Relaxed structures: MnBAsO

Hydrostatic pressure was applied to MnBAsO. The atoms and the lattice relaxed at each pressure.

MnBAsO (Pmc21), spin-polarized, unstable to distortion according to a learned potential, relaxed in PBEsol:
{"group": "Pmc2_1", "cell": {"a": 3.02, "b": 8.044, "c": 4.363}, "sites": [["As", "2a", 0, 0.2251, 0.5024], ["B", "2b", 0.5, 0.417, 0.4035], ["Mn", "2a", 0, 0.0812, 0.9972], ["O", "2b", 0.5, 0.4446, 0.0894]]}

MnBAsO (Pmc21), at 3 GPa, spin-polarized, relaxed in PBEsol:
{"group": "Pmc2_1", "cell": {"a": 2.914, "b": 8.044, "c": 4.312}, "sites": [["As", "2a", 0, 0.2243, 0.5085], ["B", "2b", 0.5, 0.4177, 0.3996], ["Mn", "2a", 0, 0.0797, 0.0022], ["O", "2b", 0.5, 0.4422, 0.082]]}

MnBAsO (Pmc21), at 6 GPa, spin-polarized, relaxed in PBEsol:
{"group": "Pmc2_1", "cell": {"a": 2.828, "b": 8.047, "c": 4.269}, "sites": [["As", "2a", 0, 0.2239, 0.514], ["B", "2b", 0.5, 0.4183, 0.3962], ["Mn", "2a", 0, 0.0783, 0.0065], ["O", "2b", 0.5, 0.4402, 0.0757]]}

MnBAsO (Pmc21), at 12 GPa, spin-polarized, relaxed in PBEsol:
{"group": "Pmc2_1", "cell": {"a": 2.729, "b": 8.001, "c": 4.197}, "sites": [["As", "2a", 0, 0.2246, 0.5232], ["B", "2b", 0.5, 0.4186, 0.3907], ["Mn", "2a", 0, 0.0762, 0.0135], ["O", "2b", 0.5, 0.4366, 0.065]]}
